Magnetic moments of NaAgNi2O3 (P212121)

The starting structure is that of Na2Mn2O3 (P212121), with Mn replaced by Ni, and the Na on one of its sites replaced by Ag.

Method
VASP relaxed the atoms and the lattice in PBE+U, with PBE PAW potentials (O, Na_pv, Ni_pv, Ag), a 520 eV cutoff, Gaussian smearing of 0.05 eV, U = 6.2 eV on Ni d and 4×4×2 k-points along the computed cell's own vectors. r2SCAN was run once at that geometry, with no U, from the same starting spins. The spins are collinear and spin–orbit coupling is left out, so no moment has an orbital part. An atom's moment is the part within a sphere round it, so the atoms' moments needn't add up to the cell's. In a test, such moments on V to Ni lay typically 0.2 to 0.4 μB from measured ordered moments. In a test, a search of spin orders like the one below ended with antiparallel spins for three in four known antiferromagnets, and with parallel ones for seven in eight ferromagnets.

Computing times, on virtual CPUs of a shared server
Method | k-points | Work | Runs | Total CPU time
PBE+U (VASP) | 4×4×2 | 1 cell of 28 atoms, relaxed | 8 | 13 h
r2SCAN (VASP) | 4×4×2 | 1 cell of 28 atoms, fixed geometry | 1 | 3.1 h
A total includes any relaxation, mostly from another method's geometry, and further runs for band edges, spin states, other properties or references, whose cells and meshes can differ.

The atoms moved far, or the cell changed much in shape, as it relaxed. So its bonds may not be those of the starting structure. The PBE+U formation energy is against the pure elements, each relaxed by the same method but with no U on Ni. It includes the fitted corrections of Wang et al. (2021) that the Materials Project uses: −0.687 eV for each O and −2.541 eV for each Ni. In a test on known compounds, such values lay typically 0.05 eV per atom from measured enthalpies, and over 0.18 in one case of ten. It doesn't show whether the crystal is stable against other compounds.

Structure
The crystal is orthorhombic (P212121). Its 28-atom cell in JSON:
{"lattice_angstrom": [[6.2236, 0.0, 0.0], [0.0, 6.1002, 0.0], [0.0, 0.0, 9.8599]], "species": ["O", "O", "O", "O", "O", "O", "O", "O", "O", "O", "O", "O", "Na", "Na", "Na", "Na", "Ni", "Ni", "Ni", "Ni", "Ni", "Ni", "Ni", "Ni", "Ag", "Ag", "Ag", "Ag"], "fractional": [[0.9414, 0.6136, 0.8411], [0.4414, 0.8864, 0.1589], [0.5586, 0.3864, 0.3411], [0.0586, 0.1136, 0.6589], [0.4931, 0.5043, 0.7052], [0.0069, 0.4957, 0.2052], [0.9931, 0.9957, 0.2948], [0.7113, 0.804, 0.5388], [0.2887, 0.304, 0.9612], [0.2113, 0.696, 0.4612], [0.5069, 0.0043, 0.7948], [0.7887, 0.196, 0.0388], [0.2733, 0.2259, 0.2253], [0.2267, 0.7741, 0.7253], [0.7733, 0.2741, 0.7747], [0.7267, 0.7259, 0.2747], [0.4991, 0.5584, 0.5079], [0.5009, 0.0584, 0.9921], [0.0009, 0.4416, 0.0079], [0.9991, 0.9416, 0.4921], [0.1919, 0.7452, 0.2587], [0.6919, 0.7548, 0.7413], [0.3081, 0.2548, 0.7587], [0.8081, 0.2452, 0.2413], [0.0758, 0.3944, 0.528], [0.4242, 0.6056, 0.028], [0.9242, 0.8944, 0.972], [0.5758, 0.1056, 0.472]]}

Spin moments in μB, in the same order of atoms:
PBE+U: 0.01 −0.01 0.01 −0.01 0.02 0.02 −0.02 −0.04 0.04 0.04 −0.02 −0.04 0.00 0.00 0.00 0.00 1.75 −1.75 1.75 −1.75 1.76 −1.76 1.76 −1.76 0.00 0.00 0.00 0.00
r2SCAN: 0.01 −0.01 0.01 −0.01 0.04 0.04 −0.04 −0.08 0.08 0.08 −0.04 −0.08 0.00 0.00 0.00 0.00 1.56 −1.56 1.56 −1.56 1.58 −1.58 1.58 −1.58 0.01 0.01 −0.01 −0.01

Results
Net spin moment of the 28-atom cell: PBE+U gives 0.00 μB, r2SCAN gives 0.00 μB
Formation energy: PBE+U gives −0.965 eV/atom
Volume: PBE+U gives 13.37 Å³ per atom

In PBE+U the state given has antiparallel spins that cancel, and a gap at the computed k-points. Its spins started with sizes of 3 μB on Ni. The crystal was first relaxed from a start with parallel spins, and two other patterns of signs were then tried at that geometry. The lower lay 9 meV per atom of Ni below the first state, so it was relaxed in its turn and is the one given. The first had parallel spins, with a net moment of 16.00 μB for this cell. So small a difference leaves the true order open. The relaxation kept the symmetry of the atoms and their starting spins. Any distortions of under 0.02 Å were then averaged out.